Relaxed structures: CoNi3Cu4

In CoNi3Cu4, every Co atom was replaced by Ru or Ir. Each began in the structure of CoNi3Cu4, and the atoms and the lattice relaxed within its symmetry.

CoNi3Cu4 (Cmm2), spin-polarized, relaxed in PBEsol (our DFT code):
{"group": "Cmm2", "cell": {"a": 4.968, "b": 6.99, "c": 4.987}, "sites": [["Co", "2b", 0, 0.5, 0.768], ["Cu", "2a", 0, 0, 0.746], ["Cu", "2b", 0, 0.5, 0.2562], ["Cu", "4c", 0.25, 0.25, 0.4985], ["Ni", "2a", 0, 0, 0.2411], ["Ni", "4c", 0.25, 0.25, 0.9958]]}

CoNi3Cu4 (Cmm2), spin-polarized, relaxed in BEEF-vdW (VASP):
{"group": "Cmm2", "cell": {"a": 5.088, "b": 7.151, "c": 5.11}, "sites": [["Co", "2b", 0, 0.5, 0.7696], ["Cu", "2a", 0, 0, 0.746], ["Cu", "2b", 0, 0.5, 0.2564], ["Cu", "4c", 0.25, 0.25, 0.4983], ["Ni", "2a", 0, 0, 0.2403], ["Ni", "4c", 0.25, 0.25, 0.9956]]}

CoNi3Cu4 (Cmm2), spin-polarized, relaxed in r2SCAN+rVV10 (our DFT code):
{"group": "Cmm2", "cell": {"a": 4.969, "b": 7.042, "c": 4.975}, "sites": [["Co", "2b", 0, 0.5, 0.7664], ["Cu", "2a", 0, 0, 0.7439], ["Cu", "2b", 0, 0.5, 0.2576], ["Cu", "4c", 0.25, 0.25, 0.4977], ["Ni", "2a", 0, 0, 0.2381], ["Ni", "4c", 0.25, 0.25, 0.9993]]}

CoNi3Cu4 (Cmm2), spin-polarized, relaxed in HISS (our DFT code) (doubtful):
{"group": "Cmm2", "cell": {"a": 5.082, "b": 7.436, "c": 5.157}, "sites": [["Co", "2b", 0, 0.5, 0.7509], ["Cu", "2a", 0, 0, 0.7484], ["Cu", "2b", 0, 0.5, 0.2511], ["Cu", "4c", 0.25, 0.25, 0.499], ["Ni", "2a", 0, 0, 0.2513], ["Ni", "4c", 0.25, 0.25, 0.0001]]}

RuNi3Cu4 (Cmm2), spin-polarized, relaxed in BEEF-vdW (VASP) (doubtful):
{"group": "Cmm2", "cell": {"a": 5.174, "b": 7.197, "c": 5.192}, "sites": [["Cu", "2a", 0, 0, 0.7437], ["Cu", "2b", 0, 0.5, 0.2616], ["Cu", "4c", 0.25, 0.25, 0.4939], ["Ni", "2a", 0, 0, 0.2394], ["Ni", "4c", 0.25, 0.25, 0.9981], ["Ru", "2b", 0, 0.5, 0.7712]]}

RuNi3Cu4 (Cmm2), spin-polarized, relaxed in HSE06 (our DFT code) (doubtful):
{"group": "Cmm2", "cell": {"a": 5.214, "b": 7.026, "c": 5.318}, "sites": [["Cu", "2a", 0, 0, 0.7453], ["Cu", "2b", 0, 0.5, 0.2539], ["Cu", "4c", 0.25, 0.25, 0.4971], ["Ni", "2a", 0, 0, 0.2417], ["Ni", "4c", 0.25, 0.25, 0.0024], ["Ru", "2b", 0, 0.5, 0.7601]]}

RuNi3Cu4 (Cmm2), spin-polarized, relaxed in HISS (our DFT code) (doubtful):
{"group": "Cmm2", "cell": {"a": 5.314, "b": 7.022, "c": 5.32}, "sites": [["Cu", "2a", 0, 0, 0.7467], ["Cu", "2b", 0, 0.5, 0.2539], ["Cu", "4c", 0.25, 0.25, 0.4962], ["Ni", "2a", 0, 0, 0.2457], ["Ni", "4c", 0.25, 0.25, 0.0021], ["Ru", "2b", 0, 0.5, 0.7572]]}

IrNi3Cu4 (Cmm2), spin-polarized, relaxed in PBEsol (our DFT code):
{"group": "Cmm2", "cell": {"a": 5.059, "b": 7.087, "c": 5.077}, "sites": [["Cu", "2a", 0, 0, 0.7437], ["Cu", "2b", 0, 0.5, 0.2607], ["Cu", "4c", 0.25, 0.25, 0.4937], ["Ir", "2b", 0, 0.5, 0.7676], ["Ni", "2a", 0, 0, 0.2399], ["Ni", "4c", 0.25, 0.25, 0.0004]]}

IrNi3Cu4 (Cmm2), spin-polarized, relaxed in BEEF-vdW (VASP):
{"group": "Cmm2", "cell": {"a": 5.174, "b": 7.246, "c": 5.195}, "sites": [["Cu", "2a", 0, 0, 0.7439], ["Cu", "2b", 0, 0.5, 0.2608], ["Cu", "4c", 0.25, 0.25, 0.4941], ["Ir", "2b", 0, 0.5, 0.7681], ["Ni", "2a", 0, 0, 0.2389], ["Ni", "4c", 0.25, 0.25, 0.0001]]}

IrNi3Cu4 (Cmm2), spin-polarized, relaxed in r2SCAN+rVV10 (our DFT code):
{"group": "Cmm2", "cell": {"a": 5.068, "b": 7.096, "c": 5.08}, "sites": [["Cu", "2a", 0, 0, 0.7427], ["Cu", "2b", 0, 0.5, 0.2607], ["Cu", "4c", 0.25, 0.25, 0.4936], ["Ir", "2b", 0, 0.5, 0.767], ["Ni", "2a", 0, 0, 0.2389], ["Ni", "4c", 0.25, 0.25, 0.0018]]}

IrNi3Cu4 (Cmm2), spin-polarized, relaxed in HSE06 (our DFT code) (doubtful):
{"group": "Cmm2", "cell": {"a": 5.16, "b": 7.303, "c": 5.183}, "sites": [["Cu", "2a", 0, 0, 0.7428], ["Cu", "2b", 0, 0.5, 0.2633], ["Cu", "4c", 0.25, 0.25, 0.4982], ["Ir", "2b", 0, 0.5, 0.7619], ["Ni", "2a", 0, 0, 0.2391], ["Ni", "4c", 0.25, 0.25, 0.9982]]}

IrNi3Cu4 (Cmm2), spin-polarized, relaxed in HISS (our DFT code) (doubtful):
{"group": "Cmm2", "cell": {"a": 5.177, "b": 7.361, "c": 5.16}, "sites": [["Cu", "2a", 0, 0, 0.7447], ["Cu", "2b", 0, 0.5, 0.2615], ["Cu", "4c", 0.25, 0.25, 0.5002], ["Ir", "2b", 0, 0.5, 0.7583], ["Ni", "2a", 0, 0, 0.242], ["Ni", "4c", 0.25, 0.25, 0.9966]]}
